Computed properties of Y2AuCu (Pmc21)

This crystal was derived from La2AuCu (Pmc21) by replacing La by Y.

How was it computed?
We optimised the atoms and lattice with plane-wave r2SCAN in our DFT code, keeping the symmetry. For comparison we relaxed it with the hybrid HSE06 (our DFT code), PBEsol (our DFT code) and the machine-learned potential PET-MAD-S 1.6.

Computing times, on virtual CPUs of a shared AMD EPYC server
Method | k-points | One run
r2SCAN (our DFT code) | 8×7×5 | 2 min on 1 CPU
PBEsol (our DFT code) | 8×7×5 | 1.7 min on 1 CPU
TM (VASP) | 8×7×5 | not given
r2SCAN+D3(BJ) (our DFT code) | 8×7×5 | 74 s on 1 CPU
HSE06 (our DFT code) | 7×6×4 | 67 s on 6 CPUs
HSEsol (our DFT code) | 7×6×4 | 68 s on 6 CPUs
PET-MAD-S 1.6 | n/a | under 1 s on 1 CPU
One run is the wall time to compute the 8-atom cell from scratch, at fixed geometry with those k-points, plus any analysis of its bands, orbitals and charges, which differs between methods.

HSE06 tends to make a metal's bands too wide and its moments too large, so a GGA is often nearer to measurement. The density of states is a broadened average over interpolated bands, and can be 20% or more from the value at the Fermi level itself.

Where are the atoms?
Orthorhombic, Pmc21 (No. 26), with a = 4.584 Å, b = 5.499 Å, c = 7.235 Å
Cu 2a (0, 0.612, 0.145)
Y 2a (0, 0.111, 0.996), 2b (1/2, 0.392, 0.364)
Au 2b (1/2, 0.114, 0.714)

What does the calculation predict?
Property | r2SCAN | HSE06 | PBEsol | PET-MAD-S 1.6
Formation energy (eV/atom) | −0.615 | −0.598 | −0.571 | −0.608
Volume per atom (Å³) | 22.79 | 23.13 | 22.05 | 22.81
Bulk modulus (GPa) | n/a | n/a | n/a | 75
Density of states at E_F (states/eV per atom) | 0.74 | 0.54 | 0.78 | n/a

It has no band gap in r2SCAN, and the states at the Fermi level are mainly Y d. It has none in HSE06 or HSEsol either.

What is known of its stability?
At 0 K, PET-MAD-S 1.6 finds no imaginary vibration in a supercell of 64 atoms.